Relaxed structures: CdTeMoO6

Sheets with different numbers of (001) layers were taken from layered CdTeMoO6, stacked as in the bulk. Each sheet stands free in vacuum, and its atoms and in-plane lattice relaxed.

CdTeMoO6 (P-421m), relaxed in PBE+D3(BJ) (GPAW):
{"group": "P-42_1m", "cell": {"a": 5.28, "c": 9.077}, "sites": [["Cd", "2b", 0, 0, 0.5], ["Mo", "2c", 0, 0.5, 0.1826], ["O", "4e", 0.1821, 0.3179, 0.0675], ["O", "4e", 0.1936, 0.6936, 0.6253], ["O", "4e", 0.2174, 0.7174, 0.2836], ["Te", "2c", 0, 0.5, 0.7614]]}

A sheet of CdTeMoO6 (P-421m), 1 layer, relaxed in PBE+D3(BJ) (GPAW):
18
Lattice="5.2697 0 0 0 5.2697 0 0 0 20.8748" pbc="T T F"
O 4.302 1.668 6.492
O 0.967 3.602 6.492
Mo 0 2.635 7.518
Te 2.635 0 8.062
O 1.155 1.48 8.434
O 4.115 3.789 8.434
O 3.653 1.018 9.304
O 1.617 4.252 9.304
Cd 0 0 10.437
Cd 2.635 2.635 10.437
O 1.018 1.617 11.571
O 4.252 3.653 11.571
O 3.789 1.155 12.441
O 1.48 4.115 12.441
Te 0 2.635 12.813
Mo 2.635 0 13.357
O 1.668 0.967 14.383
O 3.602 4.302 14.383

A sheet of CdTeMoO6 (P-421m), 2 layers, relaxed in PBE+D3(BJ) (GPAW):
36
Lattice="5.2739 0 0 0 5.2739 0 0 0 29.9514" pbc="T T F"
O 4.307 1.67 6.481
O 0.967 3.604 6.481
Mo 0 2.637 7.508
Te 2.637 0 8.049
O 1.156 1.481 8.422
O 4.118 3.793 8.422
O 3.656 1.019 9.289
O 1.618 4.255 9.289
Cd 0 0 10.422
Cd 2.637 2.637 10.422
O 1.021 1.616 11.561
O 4.253 3.658 11.561
O 3.784 1.147 12.394
O 1.49 4.127 12.394
Te 0 2.637 12.8
Mo 2.637 0 13.314
O 1.675 0.962 14.357
O 3.599 4.312 14.357
O 4.312 1.675 15.595
O 0.962 3.599 15.595
Mo 0 2.637 16.638
Te 2.637 0 17.152
O 1.147 1.49 17.557
O 4.127 3.784 17.557
O 3.658 1.021 18.391
O 1.616 4.253 18.391
Cd 0 0 19.529
Cd 2.637 2.637 19.529
O 1.019 1.618 20.662
O 4.255 3.656 20.662
O 3.793 1.156 21.529
O 1.481 4.118 21.529
Te 0 2.637 21.902
Mo 2.637 0 22.444
O 1.67 0.967 23.47
O 3.604 4.307 23.47
